Trigonal NaAgPtCl6 from first principles

NaAgPtCl6 was derived from RbAgPtF6 (P312) by replacing Rb by Na, then replacing F by Cl.

Method
Structure relaxed by HSE06 in our DFT code. Relaxed separately: r2SCAN (our DFT code), the machine-learned potential SevenNet-0 and r2SCAN+rVV10 (our DFT code).

Computing times, on virtual CPUs of a shared AMD EPYC server
Method | k-points | One run
HSE06 (our DFT code) | 5×5×5 | 53 s on 4 CPUs
r2SCAN (our DFT code) | 5×5×5 | 54 s on 1 CPU
r2SCAN+rVV10 (our DFT code) | 5×5×5 | 28 s on 1 CPU
TASK (VASP) | 5×5×5 | not given
M06-SX (VASP) | 3×3×3 | not given
SevenNet-0 | n/a | under 1 s on 1 CPU
One run is the wall time to compute the 9-atom cell from scratch, at fixed geometry with those k-points, plus any analysis of its bands, orbitals and charges, which differs between methods. Semilocal runs correct the energies, forces and stresses of M06-SX (VASP) for a coarse k-mesh, and a single run's time leaves them out.

Spin-orbit coupling is left out of the properties listed below, though the crystal holds Pt.

Properties
Property | Method and value
Band gap (eV) | HSE06 gives 2.55, r2SCAN gives 1.20, r2SCAN+rVV10 gives 1.09
Formation energy (eV/atom) | HSE06 gives −0.876, r2SCAN gives −0.955, SevenNet-0 gives −0.838, r2SCAN+rVV10 gives −0.991
Volume per atom (Å³) | HSE06 gives 26.22, r2SCAN gives 25.33, SevenNet-0 gives 25.36, r2SCAN+rVV10 gives 24.38
Bulk modulus (GPa) | SevenNet-0 gives 18
Harmonic-mean electron mass (m_e) | r2SCAN gives 1.768
Shear modulus (GPa) | SevenNet-0 gives 7
Debye temperature from elasticity (K) | SevenNet-0 gives 147
Highest TO phonon at Γ (cm⁻¹) | HSE06 gives 343, r2SCAN gives 331, SevenNet-0 gives 331

In HSE06 the gap is indirect.

Stability
At 0 K, HSE06 finds a vibration that is very soft or unstable.

Structure
The crystal is trigonal (P312). Its primitive cell in extended XYZ format, in Å:
9
Lattice="6.7032 0 0 -3.3516 5.8051 0 0 0 6.0654" pbc="T T T"
Cl 2.427 0.277 4.372
Cl 5.249 1.963 4.372
Cl 2.378 3.564 4.372
Cl 4.325 3.564 1.694
Cl 4.276 0.277 1.694
Cl 1.454 1.963 1.694
Na 0 0 0
Ag 0 3.87 3.033
Pt 3.352 1.935 3.033

Na has 6 Cl at 2.97 Å; Ag has 6 Cl at 2.75 Å; Pt has 6 Cl at 2.32 Å.